Relaxed structures: Te

In pure Te, a fraction x of the Te atoms was replaced by Se. Every composition used one cell of 6 atoms, and the atoms and the lattice relaxed.

Te (C2), relaxed in PBE+D3(BJ):
{"group": "C2", "cell": {"a": 7.469, "b": 4.318, "c": 5.971, "beta": 90.02}, "sites": [["Te", "2b", 0, 0.7154, 0.5], ["Te", "4c", 0.1425, 0.1423, 0.8333]]}

Te5Se (C2), relaxed in PBE+D3(BJ):
{"group": "C2", "cell": {"a": 13.75, "b": 4.304, "c": 7.361, "beta": 122.02}, "sites": [["Se", "2b", 0, 0.5902, 0.5], ["Te", "2a", 0, 0.0354, 0], ["Te", "4c", 0.163, 0.9682, 0.5217], ["Te", "4c", 0.1676, 0.469, 0.0202]]}

TeSe (C2), relaxed in PBE+D3(BJ):
{"group": "C2", "cell": {"a": 13.299, "b": 4.177, "c": 7.243, "beta": 122.99}, "sites": [["Se", "2b", 0, 0.9176, 0.5], ["Se", "4c", 0.1633, 0.046, 0.2956], ["Te", "2a", 0, 0.4514, 0], ["Te", "4c", 0.168, 0.5194, 0.7987]]}

TeSe5 (P1), relaxed in PBE+D3(BJ):
6
Lattice="4.1182 0.0027 -0.0137 -2.0767 3.5307 5.277 -2.0818 -3.5572 5.2918" pbc="T T T"
Se 0.997 0.042 1.767
Se -0.496 0.874 3.519
Se -0.534 -0.892 5.233
Se 1.548 2.616 5.345
Se 1.039 -0.097 7.001
Te -0.614 0.93 8.786
